Crystal record: Zr2TiNbC2Si2 (Pm)

This crystal was modelled from ZrTiCSi (Pmm2; itself made from TiSi by substitution) by making a 2 + 2 superlattice of Ti and Nb (100) planes (on the ordered crystal's own axes).

VASP relaxed the cell in r2SCAN, with PBE PAW potentials (C, Si, Ti_sv, Zr_sv, Nb_sv), a 520 eV cutoff, Gaussian smearing of 0.1 eV. That geometry also served for PBE+SOC (GPAW). A copy was also relaxed with PBEsol (VASP).

Computing times, on virtual CPUs of a shared server
Method | k-points | One run
r2SCAN (VASP) | 5×5×5 | not given
r2SCAN (GPAW) | 5×5×5 | 9.6 min on 8 CPUs
PBEsol (VASP) | 5×5×5 | not given
PBE+SOC (GPAW) | 5×5×5 | 3.4 min on 8 CPUs
One run is the wall time to compute the 16-atom cell from scratch, at fixed geometry with those k-points, plus any analysis of its bands, orbitals and charges, which differs between methods.

The density of states is a broadened average over interpolated bands, and can be 20% or more from the value at the Fermi level itself. The formation energy's elemental references include diamond-cubic C.

The crystal is monoclinic (Pm). Its primitive cell in extended XYZ format, in Å:
16
Lattice="-5.9721 0 0 0 0.0025 -6.2505 0 -6.5727 0.0027" pbc="T T T"
C -1.471 -0.907 -4.689
C -1.467 -0.904 -1.576
C -4.502 -0.907 -4.689
C -4.505 -0.904 -1.576
Si -4.752 -4.356 -0.129
Si -4.734 -4.334 -2.994
Si -1.221 -4.356 -0.129
Si -1.238 -4.334 -2.994
Nb 0 -2.52 -4.677
Nb 0 -0.143 -3.135
Ti 0 -2.39 -1.549
Ti 0 -0.18 -6.221
Zr -2.986 -6.513 0
Zr -2.986 -6.522 -3.123
Zr -2.986 -2.794 -4.695
Zr -2.986 -2.691 -1.56

Formation energy (eV/atom): r2SCAN gives −0.372, PBEsol gives −0.349
Volume per atom (Å³): r2SCAN gives 15.33, PBEsol gives 14.93
Density of states within 0.4 eV of E_F (states/eV per atom): r2SCAN gives 0.47, PBEsol gives 0.53, PBE+SOC gives 0.54

It has no band gap in r2SCAN.

At 0 K, the machine-learned potential PET-MAD-S 1.6 finds it unstable, with imaginary vibration at the zone centre (down to 65i cm⁻¹).